Relaxed structures: CoFe2O4

Hydrostatic pressure was applied to CoFe2O4. The atoms and the lattice relaxed at each pressure.

CoFe2O4 (Fd-3m), at 1.5 GPa, spin-polarized, relaxed in r2SCAN (VASP):
{"group": "Fd-3m", "origin": 2, "cell": {"a": 8.42}, "sites": [["Co", "8a", 0.125, 0.125, 0.125], ["Fe", "16d", 0, 0, 0.5], ["O", "32e", 0.009, 0.009, 0.741]]}

CoFe2O4 (Fd-3m), at 1.5 GPa, spin-polarized, relaxed in PBEsol (VASP) (doubtful):
{"group": "Fd-3m", "origin": 2, "cell": {"a": 8.0}, "sites": [["Co", "8a", 0.125, 0.125, 0.125], ["Fe", "16d", 0, 0, 0.5], ["O", "32e", 0.0107, 0.0107, 0.7393]]}

CoFe2O4 (Fd-3m), at 3 GPa, spin-polarized, relaxed in r2SCAN (VASP):
{"group": "Fd-3m", "origin": 2, "cell": {"a": 8.399}, "sites": [["Co", "8a", 0.125, 0.125, 0.125], ["Fe", "16d", 0, 0, 0.5], ["O", "32e", 0.009, 0.009, 0.741]]}

CoFe2O4 (Fd-3m), at 3 GPa, spin-polarized, relaxed in PBEsol (VASP) (doubtful):
{"group": "Fd-3m", "origin": 2, "cell": {"a": 7.984}, "sites": [["Co", "8a", 0.125, 0.125, 0.125], ["Fe", "16d", 0, 0, 0.5], ["O", "32e", 0.0106, 0.0106, 0.7394]]}

CoFe2O4 (Fd-3m), at 6 GPa, spin-polarized, relaxed in r2SCAN (VASP):
{"group": "Fd-3m", "origin": 2, "cell": {"a": 8.359}, "sites": [["Co", "8a", 0.125, 0.125, 0.125], ["Fe", "16d", 0, 0, 0.5], ["O", "32e", 0.0088, 0.0088, 0.7412]]}

CoFe2O4 (Fd-3m), at 6 GPa, spin-polarized, relaxed in PBEsol (VASP) (doubtful):
{"group": "Fd-3m", "origin": 2, "cell": {"a": 7.953}, "sites": [["Co", "8a", 0.125, 0.125, 0.125], ["Fe", "16d", 0, 0, 0.5], ["O", "32e", 0.0104, 0.0104, 0.7396]]}
